Zn4Sb2IBr (I-4)

Zn4Sb2IBr was built from Zn2AsBr (I-42d) by replacing 50% of the Br by I in an ordered pattern, then replacing As by Sb.

The geometry is from r2SCAN (our DFT code, 500 eV cutoff) under symmetry constraints. Single-point runs followed with the hybrid HSE06 (VASP). Values from PBEsol (our DFT code) and the machine-learned potential PET-OMAD-S follow a separate relaxation.

Computing times, on virtual CPUs of a shared AMD EPYC server
Method | k-points | One run
r2SCAN (our DFT code) | 6×6×6 | 1.9 min on 1 CPU
PBEsol (our DFT code) | 6×6×6 | 58 s on 1 CPU
HLE17 (VASP) | 6×6×6 | not given
SCAN (GPAW) | 6×6×6 | not given
M06-SX (VASP) | 4×4×4 | not given
HSE06 (VASP) | 4×4×4 | not given
PET-OMAD-S | n/a | under 1 s on 1 CPU
One run is the wall time to compute the 8-atom cell from scratch, at fixed geometry with those k-points, plus any analysis of its bands, orbitals and charges, which differs between methods.

Spin-orbit coupling is left out of the properties listed below, though the crystal holds I and Sb. The formation energy's elemental references include the Br2 molecule and the I2 molecule.

Property | r2SCAN | HSE06 | PBEsol | PET-OMAD-S
Band gap (eV) | 1.49 | 1.84 | 0.93 | n/a
Formation energy (eV/atom) | −0.371 | n/a | −0.248 | −0.254
Volume per atom (Å³) | 29.74 | n/a | 28.86 | 28.78
Bulk modulus (GPa) | n/a | n/a | 34 | 34
Harmonic-mean electron mass (m_e) | 0.134 | n/a | 0.093 | n/a
Harmonic-mean hole mass (m_e) | 0.63 | n/a | 0.58 | n/a

In r2SCAN the gap is indirect; the conduction edge is mainly Zn s and Sb s.

At 0 K, r2SCAN finds a vibration that is very soft or unstable, though PBEsol finds no imaginary vibration at the zone centre.

The crystal is tetragonal (I-4). Its primitive cell in POSCAR format:
Zn4Sb2IBr
1.0
6.3204 -3.0679 -3.0679
6.3204 3.0679 3.0679
-6.3204 -3.0679 3.0679
Zn Sb I Br
4 2 1 1
Direct
0.6665 0.6209 0.532
0.3791 0.9112 0.0457
0.0888 0.1345 0.468
0.8655 0.3335 0.9543
0.75 0.25 0.5
0 0 0
0.25 0.75 0.5
0.5 0.5 0

Zn has 1 Br at 2.79, 1 I at 2.87 and 2 Sb at 2.55 to 2.56 Å.